Relaxed structures: RbTe

In RbTe at 0.5 GPa, every Rb atom was replaced by Na, K or Cs. Each began in the structure of RbTe, and the atoms and the lattice relaxed at 0.5 GPa within its symmetry.

RbTe (P-62m), at 0.5 GPa, relaxed in r2SCAN (VASP):
{"group": "P-62m", "cell": {"a": 9.895, "c": 6.617}, "sites": [["Rb", "3f", 0, 0.3184, 0], ["Rb", "3g", 0, 0.6524, 0.5], ["Te", "2e", 0, 0, 0.2891], ["Te", "4h", "1/3", "2/3", 0.2121]]}

RbTe (P-62m), at 0.5 GPa, relaxed in AM05 (SIESTA):
{"group": "P-62m", "cell": {"a": 9.926, "c": 6.49}, "sites": [["Rb", "3f", 0, 0.3217, 0], ["Rb", "3g", 0, 0.6548, 0.5], ["Te", "2e", 0, 0, 0.282], ["Te", "4h", "1/3", "2/3", 0.2199]]}

NaTe (P63/mmc), at 0.5 GPa, relaxed in r2SCAN (VASP) (doubtful: the cell's symmetry or starting geometry may have kept it from a lower structure):
{"group": "P6_3/mmc", "cell": {"a": 4.847, "c": 6.176}, "sites": [["Na", "2c", "1/3", "2/3", 0.25], ["Te", "2a", 0, 0, 0]]}

NaTe (P63/mmc), at 0.5 GPa, relaxed in PBEsol (GPAW):
{"group": "P6_3/mmc", "cell": {"a": 4.833, "c": 6.108}, "sites": [["Na", "2d", "1/3", "2/3", 0.75], ["Te", "2a", 0, 0, 0]]}

NaTe (P63/mmc), at 0.5 GPa, relaxed in OFR2 (VASP):
{"group": "P6_3/mmc", "cell": {"a": 4.804, "c": 6.131}, "sites": [["Na", "2c", "1/3", "2/3", 0.25], ["Te", "2a", 0, 0, 0]]}

NaTe (P63/mmc), at 0.5 GPa, relaxed in AM05 (SIESTA) (doubtful: the cell's symmetry or starting geometry may have kept it from a lower structure):
{"group": "P6_3/mmc", "cell": {"a": 4.885, "c": 6.183}, "sites": [["Na", "2c", "1/3", "2/3", 0.25], ["Te", "2a", 0, 0, 0]]}

KTe (P-62m), at 0.5 GPa, relaxed in r2SCAN (VASP) (doubtful: differences from other cells or methods may come from unequal k-meshes, smearings or other settings):
{"group": "P-62m", "cell": {"a": 9.481, "c": 6.421}, "sites": [["K", "3f", 0, 0.3211, 0], ["K", "3g", 0, 0.6548, 0.5], ["Te", "2e", 0, 0, 0.2814], ["Te", "4h", "1/3", "2/3", 0.2198]]}

KTe (P-62m), at 0.5 GPa, relaxed in PBEsol (GPAW) (doubtful: differences from other cells or methods may come from unequal k-meshes, smearings or other settings):
{"group": "P-62m", "cell": {"a": 9.437, "c": 6.053}, "sites": [["K", "3f", 0, 0.3295, 0], ["K", "3g", 0, 0.6629, 0.5], ["Te", "2e", 0, 0, 0.2611], ["Te", "4h", "1/3", "2/3", 0.2403]]}

KTe (P-62m), at 0.5 GPa, relaxed in AM05 (SIESTA) (doubtful: differences from other cells or methods may come from unequal k-meshes, smearings or other settings):
{"group": "P-62m", "cell": {"a": 9.547, "c": 6.239}, "sites": [["K", "3f", 0, 0.326, 0], ["K", "3g", 0, 0.6593, 0.5], ["Te", "2e", 0, 0, 0.2692], ["Te", "4h", "1/3", "2/3", 0.2322]]}

CsTe (P-62m), at 0.5 GPa, relaxed in r2SCAN (VASP):
{"group": "P-62m", "cell": {"a": 10.451, "c": 6.674}, "sites": [["Cs", "3f", 0, 0.3196, 0], ["Cs", "3g", 0, 0.6536, 0.5], ["Te", "2e", 0, 0, 0.2913], ["Te", "4h", "1/3", "2/3", 0.2098]]}

CsTe (P-62m), at 0.5 GPa, relaxed in PBEsol (GPAW):
{"group": "P-62m", "cell": {"a": 10.312, "c": 6.37}, "sites": [["Cs", "3f", 0, 0.3237, 0], ["Cs", "3g", 0, 0.6574, 0.5], ["Te", "2e", 0, 0, 0.2819], ["Te", "4h", "1/3", "2/3", 0.2188]]}

CsTe (P-62m), at 0.5 GPa, relaxed in AM05 (SIESTA):
{"group": "P-62m", "cell": {"a": 10.414, "c": 6.528}, "sites": [["Cs", "3f", 0, 0.3229, 0], ["Cs", "3g", 0, 0.6564, 0.5], ["Te", "2e", 0, 0, 0.2838], ["Te", "4h", "1/3", "2/3", 0.2175]]}
